Relaxed structures: CSi3

Hydrostatic pressure was applied to CSi3. The atoms and the lattice relaxed at each pressure.

CSi3 (P-4m2), at 3 GPa, relaxed in PBE:
{"group": "P-4m2", "cell": {"a": 3.411, "c": 4.996}, "sites": [["C", "1b", 0.5, 0.5, 0], ["Si", "1d", 0, 0, 0.5], ["Si", "2g", 0, 0.5, 0.7993]]}

CSi3 (P-4m2), at 6 GPa, relaxed in PBE:
{"group": "P-4m2", "cell": {"a": 3.385, "c": 4.966}, "sites": [["C", "1b", 0.5, 0.5, 0], ["Si", "1d", 0, 0, 0.5], ["Si", "2g", 0, 0.5, 0.8003]]}

CSi3 (P-4m2), at 9 GPa, relaxed in PBE:
{"group": "P-4m2", "cell": {"a": 3.361, "c": 4.939}, "sites": [["C", "1b", 0.5, 0.5, 0], ["Si", "1d", 0, 0, 0.5], ["Si", "2g", 0, 0.5, 0.8011]]}
